Relaxed structures: Ag2TeO3

In Ag2TeO3, every Ag atom was replaced by Na, In or Au. Each began in the structure of Ag2TeO3, and the atoms and the lattice relaxed within its symmetry.

Ag2TeO3 (Pma2), unstable to distortion according to a learned potential, relaxed in rev-vdW-DF2 (VASP):
{"group": "Pma2", "cell": {"a": 10.487, "b": 5.233, "c": 3.262}, "sites": [["Ag", "4d", 0.0934, 0.2945, 0.057], ["O", "2c", 0.25, 0.4547, 0.5479], ["O", "4d", 0.1157, 0.8044, 0.0485], ["Te", "2c", 0.25, 0.8226, 0.5479]]}

Na2TeO3 (Pma2), relaxed in rev-vdW-DF2 (VASP):
{"group": "Pma2", "cell": {"a": 10.62, "b": 4.841, "c": 3.718}, "sites": [["Na", "4d", 0.0995, 0.2529, 0.0308], ["O", "2c", 0.25, 0.3426, 0.5266], ["O", "4d", 0.1127, 0.75, 0.1275], ["Te", "2c", 0.25, 0.7369, 0.4636]]}

In2TeO3 (Pma2), unstable to distortion according to a learned potential, relaxed in rev-vdW-DF2 (VASP):
{"group": "Pma2", "cell": {"a": 10.939, "b": 6.557, "c": 3.573}, "sites": [["In", "4d", 0.0887, 0.2376, 0.055], ["O", "2c", 0.25, 0.3681, 0.5617], ["O", "4d", 0.1172, 0.6135, 0.0938], ["Te", "2c", 0.25, 0.6519, 0.4475]]}

Au2TeO3 (Pma2), held on the lattice of Ag2TeO3, relaxed in rev-vdW-DF2 (VASP):
{"group": "Pma2", "cell": {"a": 10.486, "b": 5.233, "c": 3.262}, "sites": [["Au", "4d", 0.0769, 0.2874, 0.2195], ["O", "2c", 0.25, 0.4425, 0.4471], ["O", "4d", 0.112, 0.8001, 0.9976], ["Te", "2c", 0.25, 0.8249, 0.4254]]}
